HfTi2SiO8 (Cmm2)

The starting structure is that of TiO2 (P4_2/mnm), with 1/4 of the Ti replaced by Si and 1/4 of the Ti replaced by Hf in one ordered arrangement.

Structure relaxed by HSE06 in our DFT code. Also run on that structure: HLE17 (VASP). Relaxed separately: r2SCAN (our DFT code) and the machine-learned potential MACE-MPA-0.

Computing times, on virtual CPUs of a shared AMD EPYC server
Method | k-points | One run
HSE06 (our DFT code) | 6×6×5 | 2.4 min on 4 CPUs
HSE06 (VASP) | 4×4×3 | not given
r2SCAN (our DFT code) | 6×6×5 | 58 s on 1 CPU
HLE17 (VASP) | 6×6×5 | not given
r2SCAN+D3(BJ)-ATM (our DFT code) | 6×6×5 | 48 s on 1 CPU
PBEsol0 (our DFT code) | 3×3×3 | 77 s on 1 CPU
MACE-MPA-0 | n/a | under 1 s on 1 CPU
One run is the wall time to compute the 12-atom cell from scratch, at fixed geometry with those k-points, plus any analysis of its bands, orbitals and charges, which differs between methods. Semilocal runs correct the energies, forces and stresses of HSE06 (VASP) for a coarse k-mesh, and a single run's time leaves them out.

HLE17 is the meta-GGA TPSS with its exchange raised by a quarter and its correlation halved, for band gaps.

Band gap (eV): HSE06 gives 3.41, r2SCAN gives 2.12, HLE17 gives 1.95
Formation energy (eV/atom): HSE06 gives −3.099, r2SCAN gives −3.235, MACE-MPA-0 gives −3.138
Volume per atom (Å³): HSE06 gives 10.19, r2SCAN gives 10.25, MACE-MPA-0 gives 10.42
Harmonic-mean electron mass (m_e): r2SCAN gives 1.431
Harmonic-mean hole mass (m_e): r2SCAN gives 2.19, HLE17 gives 2.55
Highest TO phonon at Γ (cm⁻¹): MACE-MPA-0 gives 805

In HSE06 the gap is direct; the valence edge is mainly O p; the conduction edge is mainly Ti d.

At 0 K, PBEsol in our DFT code finds it unstable, with imaginary vibration at the zone centre (down to 151i cm⁻¹).

Orthorhombic, Cmm2 (No. 35), with a = 6.391 Å, b = 6.458 Å, c = 5.923 Å
O 4e (0, 0.320, 0.727), 4d (0.199, 0, 0.015), 4e (0, 0.313, 0.267), 4d (0.214, 0, 0.485)
Si 2b (0, 1/2, 0.497)
Ti 2b (0, 1/2, 0.011), 2a (0, 0, 0.258)
Hf 2a (0, 0, 0.746)

Hf has 6 O at 2.04 to 2.07 Å; Ti has 6 O at 1.92 to 2.04 Å; Si has 6 O at 1.79 to 1.83 Å.